Relaxed structures: Nb4N3

In Nb4N3, every Nb atom was replaced by Ru or W. Each began in the structure of Nb4N3, and the atoms and the lattice relaxed within its symmetry.

Ru4N3 (I4/mmm), held on the lattice of Nb4N3, spin-polarized, relaxed in PBEsol (GPAW):
{"group": "I4/mmm", "cell": {"a": 4.352, "c": 8.57}, "sites": [["N", "2a", 0, 0, 0], ["N", "4d", 0, 0.5, 0.25], ["Ru", "4c", 0, 0.5, 0], ["Ru", "4e", 0, 0, 0.2819]]}
